Relaxed structures: AgCu3Al2

Films of AgCu3Al2 with (11-20) faces were cut to different thicknesses. Each has the bulk's composition, and bare surfaces. The in-plane lattice was held at the bulk's, and all atoms relaxed.

AgCu3Al2 (P3m1), relaxed in r2SCAN:
{"group": "P3m1", "cell": {"a": 2.75, "c": 12.591}, "sites": [["Ag", "1b", "1/3", "2/3", 0.6696], ["Al", "1a", 0, 0, 0.0069], ["Al", "1a", 0, 0, 0.4841], ["Cu", "1b", "1/3", "2/3", 0.167], ["Cu", "1c", "2/3", "1/3", 0.3246], ["Cu", "1c", "2/3", "1/3", 0.8478]]}

AgCu3Al2 (P3m1), relaxed in PBEsol:
{"group": "P3m1", "cell": {"a": 2.745, "c": 12.497}, "sites": [["Ag", "1b", "1/3", "2/3", 0.6693], ["Al", "1a", 0, 0, 0.0066], ["Al", "1a", 0, 0, 0.4851], ["Cu", "1b", "1/3", "2/3", 0.1672], ["Cu", "1c", "2/3", "1/3", 0.325], ["Cu", "1c", "2/3", "1/3", 0.8469]]}

The (11-20) surface of AgCu3Al2 (P3m1), 4.1 Å film, relaxed in r2SCAN:
18
Lattice="12.5912 0 0 0 4.7626 0 0 0 15.7455" pbc="T T F"
Ag 4.175 1.097 6.398
Al 12.526 2.222 6.434
Al 6.478 2.519 6.419
Cu 10.48 0.828 6.69
Cu 1.927 3.663 6.677
Cu 8.484 3.952 6.684
Al 6.434 0.159 7.873
Cu 1.922 1.324 7.873
Cu 8.424 1.62 7.873
Cu 10.525 3.132 7.873
Ag 4.257 3.459 7.873
Al 12.507 4.61 7.873
Cu 10.48 0.828 9.056
Cu 1.927 3.663 9.069
Cu 8.484 3.952 9.061
Ag 4.175 1.097 9.347
Al 12.526 2.222 9.312
Al 6.478 2.519 9.327

The (11-20) surface of AgCu3Al2 (P3m1), 4.1 Å film, relaxed in PBEsol:
18
Lattice="12.4968 0 0 0 4.7538 0 0 0 15.7455" pbc="T T F"
Ag 4.145 0.958 6.423
Al 12.439 2.289 6.423
Al 6.415 2.454 6.405
Cu 10.398 0.857 6.687
Cu 1.936 3.766 6.677
Cu 8.409 3.927 6.682
Al 6.361 0.103 7.873
Cu 1.925 1.428 7.873
Cu 8.348 1.597 7.873
Cu 10.449 3.163 7.873
Ag 4.224 3.317 7.873
Al 12.423 4.672 7.873
Cu 10.398 0.857 9.059
Cu 1.936 3.766 9.069
Cu 8.409 3.927 9.063
Ag 4.145 0.958 9.322
Al 12.439 2.289 9.322
Al 6.415 2.454 9.341

The (11-20) surface of AgCu3Al2 (P3m1), 5.5 Å film, relaxed in r2SCAN (doubtful: the cells may differ in a second way, such as a distortion that only some of them made, so their differences needn't come from the stated change):
24
Lattice="12.5912 0 0 0 4.7626 0 0 0 17.1183" pbc="T T F"
Ag 4.134 1.509 6.358
Al 12.55 1.925 6.542
Al 6.424 2.814 6.534
Cu 1.96 3.23 6.812
Cu 8.458 4.118 6.93
Cu 10.508 0.655 6.956
Al 6.401 0.448 7.716
Cu 8.425 1.772 7.728
Cu 10.528 2.995 7.701
Cu 1.988 0.923 7.789
Ag 4.201 3.871 7.788
Al 12.562 4.316 7.761
Ag 4.201 1.49 9.33
Cu 1.988 3.304 9.33
Cu 10.528 0.614 9.417
Al 12.562 1.935 9.357
Al 6.401 2.829 9.403
Cu 8.425 4.153 9.39
Cu 8.458 1.736 10.189
Cu 10.508 3.036 10.162
Cu 1.96 0.849 10.306
Al 6.424 0.432 10.584
Al 12.55 4.306 10.577
Ag 4.134 3.891 10.761

The (11-20) surface of AgCu3Al2 (P3m1), 5.5 Å film, relaxed in PBEsol (doubtful: this method may have relaxed the cell to another structure than the given one):
24
Lattice="12.4968 0 0 0 4.7538 0 0 0 17.1183" pbc="T T F"
Ag 4.14 0.96 6.406
Al 12.434 2.256 6.521
Al 6.42 2.514 6.483
Cu 10.403 0.811 6.84
Cu 1.931 3.715 6.788
Cu 8.403 3.991 6.834
Al 6.345 0.155 7.742
Cu 1.958 1.379 7.804
Cu 8.356 1.641 7.818
Cu 10.438 3.143 7.806
Ag 4.208 3.32 7.784
Al 12.441 4.638 7.779
Cu 10.438 0.766 9.312
Ag 4.208 0.943 9.334
Al 12.441 2.261 9.34
Cu 1.958 3.756 9.314
Cu 8.356 4.018 9.3
Al 6.345 2.532 9.376
Cu 1.931 1.339 10.331
Cu 8.403 1.614 10.285
Cu 10.403 3.188 10.278
Al 6.42 0.137 10.636
Al 12.434 4.633 10.597
Ag 4.14 3.337 10.712

The (11-20) surface of AgCu3Al2 (P3m1), 6.9 Å film, relaxed in r2SCAN:
30
Lattice="12.5912 0 0 0 4.7626 0 0 0 18.4911" pbc="T T F"
Ag 4.159 0.947 6.328
Al 12.498 2.292 6.45
Al 6.527 2.475 6.401
Cu 10.468 0.867 6.812
Cu 1.914 3.732 6.761
Cu 8.502 3.951 6.811
Al 6.414 0.118 7.733
Ag 4.247 3.301 7.724
Cu 1.941 1.413 7.837
Al 12.516 4.68 7.788
Cu 8.424 1.62 7.927
Cu 10.525 3.168 7.938
Cu 10.48 0.804 9.246
Ag 4.152 0.924 9.246
Al 12.572 2.289 9.246
Al 6.414 2.492 9.246
Cu 2.006 3.808 9.246
Cu 8.452 3.995 9.246
Cu 8.424 1.62 10.564
Cu 10.525 3.168 10.553
Cu 1.941 1.413 10.654
Al 12.516 4.68 10.703
Al 6.414 0.118 10.758
Ag 4.247 3.301 10.767
Cu 10.468 0.867 11.679
Cu 1.914 3.732 11.731
Cu 8.502 3.951 11.68
Al 12.498 2.292 12.041
Al 6.527 2.475 12.091
Ag 4.159 0.947 12.163

The (11-20) surface of AgCu3Al2 (P3m1), 6.9 Å film, relaxed in PBEsol:
30
Lattice="12.4968 0 0 0 4.7538 0 0 0 18.4911" pbc="T T F"
Ag 4.118 0.921 6.365
Al 12.413 2.298 6.432
Al 6.466 2.46 6.38
Cu 10.383 0.87 6.812
Cu 1.922 3.75 6.76
Cu 8.436 3.94 6.812
Al 6.351 0.109 7.719
Ag 4.222 3.274 7.744
Cu 1.935 1.429 7.848
Al 12.427 4.681 7.778
Cu 8.352 1.614 7.933
Cu 10.447 3.166 7.944
Cu 10.401 0.805 9.246
Ag 4.13 0.903 9.246
Al 12.481 2.294 9.246
Al 6.357 2.478 9.246
Cu 1.999 3.813 9.246
Cu 8.381 3.987 9.246
Cu 10.447 3.166 10.547
Cu 1.935 1.429 10.643
Cu 8.352 1.614 10.558
Ag 4.222 3.274 10.747
Al 12.427 4.681 10.713
Al 6.351 0.109 10.772
Cu 10.383 0.87 11.679
Cu 1.922 3.75 11.731
Cu 8.436 3.94 11.68
Ag 4.118 0.921 12.126
Al 12.413 2.298 12.059
Al 6.466 2.46 12.111

The (11-20) surface of AgCu3Al2 (P3m1), 8.2 Å film, relaxed in r2SCAN:
36
Lattice="12.5912 0 0 0 4.7626 0 0 0 19.8639" pbc="T T F"
Ag 4.182 0.921 6.278
Al 12.476 2.295 6.425
Al 6.535 2.466 6.37
Cu 1.892 3.757 6.758
Cu 10.465 0.847 6.863
Cu 8.504 3.944 6.866
Al 6.414 0.112 7.731
Ag 4.237 3.276 7.667
Cu 1.938 1.433 7.769
Al 12.513 4.683 7.814
Cu 8.426 1.613 7.928
Cu 10.526 3.156 7.939
Ag 4.153 0.894 9.191
Al 12.573 2.295 9.224
Al 6.429 2.5 9.219
Cu 10.502 0.787 9.327
Cu 1.978 3.859 9.271
Cu 8.466 4.026 9.328
Cu 8.466 1.645 10.536
Cu 10.502 3.168 10.537
Al 6.429 0.118 10.645
Cu 1.978 1.478 10.593
Al 12.573 4.676 10.64
Ag 4.153 3.275 10.673
Cu 10.526 0.775 11.925
Cu 8.426 3.994 11.936
Al 12.513 2.302 12.05
Al 6.414 2.493 12.132
Cu 1.938 3.815 12.095
Ag 4.237 0.895 12.197
Cu 8.504 1.563 12.998
Cu 10.465 3.228 13.001
Cu 1.892 1.376 13.106
Al 12.476 4.676 13.439
Al 6.535 0.084 13.494
Ag 4.182 3.302 13.586

The (11-20) surface of AgCu3Al2 (P3m1), 8.2 Å film, relaxed in PBEsol:
36
Lattice="12.4968 0 0 0 4.7538 0 0 0 19.8639" pbc="T T F"
Ag 4.141 0.889 6.319
Al 6.476 2.447 6.344
Al 12.393 2.308 6.409
Cu 1.903 3.785 6.761
Cu 10.384 0.853 6.862
Cu 8.436 3.934 6.863
Al 6.35 0.102 7.713
Ag 4.211 3.241 7.692
Cu 1.936 1.458 7.785
Al 12.426 4.689 7.807
Cu 8.355 1.607 7.934
Cu 10.446 3.157 7.948
Ag 4.13 0.866 9.202
Al 12.479 2.303 9.223
Al 6.369 2.481 9.216
Cu 10.419 0.791 9.326
Cu 1.971 3.859 9.276
Cu 8.392 4.012 9.327
Cu 8.392 1.635 10.537
Cu 10.419 3.168 10.538
Al 6.369 0.104 10.648
Cu 1.971 1.483 10.588
Al 12.479 4.68 10.641
Ag 4.13 3.243 10.662
Cu 10.446 0.781 11.916
Cu 8.355 3.984 11.93
Al 12.426 2.312 12.057
Cu 1.936 3.835 12.079
Ag 4.211 0.864 12.172
Al 6.35 2.479 12.151
Cu 8.436 1.557 13.001
Cu 10.384 3.23 13.002
Cu 1.903 1.408 13.103
Al 6.476 0.07 13.52
Ag 4.141 3.266 13.545
Al 12.393 4.685 13.455
